Hexagonal CdHgBiF from first principles

CdHgBiF was derived from CdHgAsCl (P3m1; itself made from CdS by substitution) by replacing Cl by F, then replacing As by Bi.

How was it computed?
PBE+D3(BJ): plane-wave DFT (VASP), gave the structure

Computing times, on virtual CPUs of a shared server
Method | k-points | One run
PBE+D3(BJ) (VASP) | 10×10×8 | 2.9 min on 1 CPU
revTPSS (VASP) | 10×10×8 | 6.6 min on 2 CPUs
One run is the wall time to compute the 4-atom cell from scratch, at fixed geometry with those k-points, plus any analysis of its bands, orbitals and charges, which differs between methods.

A machine-learned potential finds that this structure, once disturbed, distorts and gains at least 212 meV per atom. The density of states is a broadened average over interpolated bands, and can be 20% or more from the value at the Fermi level itself. The Fermi velocity is from interpolated bands, which at times puts it 10 to 20% too low.

What does the calculation predict?
Property | PBE+D3(BJ)
Formation energy (eV/atom) | −0.458
Volume per atom (Å³) | 29.12
Density of states at E_F (states/eV per atom) | 0.23
Mean Fermi velocity (10⁵ m/s) | 6.1

It has no band gap in PBE+D3(BJ), and the states at the Fermi level are mainly Bi p and Cd s.

Where are the atoms?
The crystal is hexagonal (P-6m2). Its primitive cell in JSON:
{"lattice_angstrom": [[4.8202, 0.0, 0.0], [-2.4101, 4.1744, 0.0], [0.0, 0.0, 5.7881]], "species": ["F", "Bi", "Cd", "Hg"], "fractional": [[0.0, 0.0, 0.9385], [0.6667, 0.3333, 0.4385], [0.6667, 0.3333, 0.9385], [0.0, 0.0, 0.4385]]}